Relaxed structures: Np2Ni2In

In Np2Ni2In, one In atom in 6 was replaced by Ga or Sn. All runs used one cell of 30 atoms, in which the atoms and the lattice relaxed.

Np2Ni2In (P4/mbm), spin-polarized, not the ground state, relaxed in PBEsol:
{"group": "P4/mbm", "cell": {"a": 7.016, "c": 3.734}, "sites": [["In", "2a", 0, 0, 0], ["Ni", "4g", 0.1346, 0.3654, 0], ["Np", "4h", 0.1596, 0.6596, 0.5]]}

Ga substituting for In in Np2Ni2In (P4/mbm), 1 in 6, spin-polarized, not the ground state, relaxed in PBEsol:
{"group": "P4/m", "cell": {"a": 6.915, "c": 11.363}, "sites": [["Ga", "1a", 0, 0, 0], ["In", "1c", 0.5, 0.5, 0], ["In", "2g", 0, 0, 0.3511], ["In", "2h", 0.5, 0.5, 0.3174], ["Ni", "4j", 0.1275, 0.3662, 0], ["Ni", "8l", 0.1299, 0.3691, 0.3302], ["Np", "4k", 0.1749, 0.6483, 0.5], ["Np", "8l", 0.1557, 0.6828, 0.164]]}

Sn substituting for In in Np2Ni2In (P4/mbm), 1 in 6, spin-polarized, not the ground state, relaxed in PBEsol:
{"group": "P4/m", "cell": {"a": 6.984, "c": 11.305}, "sites": [["In", "1c", 0.5, 0.5, 0], ["In", "2g", 0, 0, 0.3417], ["In", "2h", 0.5, 0.5, 0.3305], ["Ni", "4j", 0.1301, 0.3702, 0], ["Ni", "8l", 0.1325, 0.3669, 0.332], ["Np", "4k", 0.1626, 0.6542, 0.5], ["Np", "8l", 0.1616, 0.6674, 0.1669], ["Sn", "1a", 0, 0, 0]]}
